Relaxed structures: ScHf2Al9

One point defect at a time was put into ScHf2Al9: Hf-on-Al antisite (site 3 of 4); Al vacancy (site 4 of 4); B interstitial. The perfect cell has 24 atoms. Its lattice was held, and the atoms relaxed.

A neutral Hf-on-Al antisite (site 3 of 4) in ScHf2Al9 (P4/mmm), 24-atom cell, relaxed in r2SCAN:
{"group": "I4mm", "cell": {"a": 5.756, "c": 24.409}, "sites": [["Al", "2a", 0, 0, 0.333], ["Al", "2a", 0, 0, 0.5], ["Al", "2a", 0, 0, 0.6671], ["Al", "2a", 0, 0, 0.8325], ["Al", "2a", 0, 0, 0.9996], ["Al", "8c", 0.2493, 0.2493, 0.2509], ["Al", "8c", 0.2495, 0.2495, 0.5825], ["Al", "8c", 0.2499, 0.2499, 0.4169], ["Hf", "2a", 0, 0, 0.1668], ["Hf", "4b", 0, 0.5, 0.1665], ["Hf", "4b", 0, 0.5, 0.3352], ["Sc", "4b", 0, 0.5, 0.4984]]}

A neutral Hf-on-Al antisite (site 3 of 4) in ScHf2Al9 (P4/mmm), 24-atom cell, relaxed in PBEsol:
{"group": "I4mm", "cell": {"a": 5.745, "c": 24.331}, "sites": [["Al", "2a", 0, 0, 0.3332], ["Al", "2a", 0, 0, 0.5001], ["Al", "2a", 0, 0, 0.667], ["Al", "2a", 0, 0, 0.8325], ["Al", "2a", 0, 0, 0.9997], ["Al", "8c", 0.2494, 0.2494, 0.5826], ["Al", "8c", 0.2495, 0.2495, 0.2507], ["Al", "8c", 0.2499, 0.2499, 0.9169], ["Hf", "2a", 0, 0, 0.1667], ["Hf", "4b", 0, 0.5, 0.1664], ["Hf", "4b", 0, 0.5, 0.3351], ["Sc", "4b", 0, 0.5, 0.4985]]}

A neutral Al vacancy (site 4 of 4) in ScHf2Al9 (P4/mmm), 24-atom cell, relaxed in r2SCAN:
23
Lattice="-4.0698 4.0698 0 -4.0698 -4.0698 0 4.0698 0 12.2047" pbc="T T T"
Al -6.08 -2.035 0.025
Al -2.06 -2.035 0.025
Sc -4.07 0.021 0.011
Sc -4.07 4.048 0.011
Al -6.105 0 2.049
Al -2.035 0 2.049
Al -4.07 2.035 2.041
Al -2.106 -2.035 4.006
Al -1.964 2.035 4.006
Hf 0 -0.05 4.088
Hf -4.07 0.05 4.088
Al -4.07 -2.035 6.064
Al 0 -2.035 6.1
Al -6.105 0 6.093
Al -2.035 0 6.093
Al -2.037 -2.035 8.135
Hf -4.07 0.001 8.127
Hf 0 -0.001 8.127
Al -2.033 2.035 8.135
Al 0 -2.035 10.206
Al -2.035 0 10.178
Al 2.035 0 10.178
Al 0 2.035 10.178

A neutral Al vacancy (site 4 of 4) in ScHf2Al9 (P4/mmm), 24-atom cell, relaxed in PBEsol:
23
Lattice="-4.0621 4.0621 0 -4.0621 -4.0621 0 4.0621 0 12.1656" pbc="T T T"
Al -6.058 -2.031 0.038
Al -2.066 -2.031 0.038
Sc -4.062 0.026 0.009
Sc -4.062 4.036 0.009
Al -6.093 0 2.038
Al -2.031 0 2.038
Al -4.062 2.031 2.031
Al -2.11 -2.031 3.98
Al -1.952 2.031 3.98
Hf 0 -0.055 4.074
Hf -4.062 0.055 4.074
Al -4.062 -2.031 6.045
Al -6.093 0 6.073
Al -2.031 0 6.073
Al -4.062 2.031 6.08
Al -2.033 -2.031 8.11
Hf -4.062 0.001 8.103
Hf 0 -0.001 8.103
Al -2.029 2.031 8.11
Al -2.031 0 10.149
Al 2.031 0 10.149
Al 0 2.031 10.15
Al 0 -2.031 10.175

A neutral B interstitial in ScHf2Al9 (P4/mmm), 24-atom cell, relaxed in r2SCAN:
{"group": "I4/mmm", "cell": {"a": 5.756, "c": 24.409}, "sites": [["Al", "4d", 0, 0.5, 0.25], ["Al", "8g", 0, 0.5, 0.0857], ["Al", "8h", 0.2443, 0.2443, 0.5], ["Al", "16m", 0.2459, 0.2459, 0.3311], ["B", "2a", 0, 0, 0], ["Hf", "4e", 0, 0, 0.0907], ["Hf", "4e", 0, 0, 0.4153], ["Sc", "4e", 0, 0, 0.2489]]}

A neutral B interstitial in ScHf2Al9 (P4/mmm), 24-atom cell, relaxed in PBEsol:
{"group": "I4/mmm", "cell": {"a": 5.745, "c": 24.331}, "sites": [["Al", "4d", 0, 0.5, 0.25], ["Al", "8g", 0, 0.5, 0.0856], ["Al", "8h", 0.2437, 0.2437, 0.5], ["Al", "16m", 0.2461, 0.2461, 0.331], ["B", "2a", 0, 0, 0], ["Hf", "4e", 0, 0, 0.0909], ["Hf", "4e", 0, 0, 0.4152], ["Sc", "4e", 0, 0, 0.2491]]}
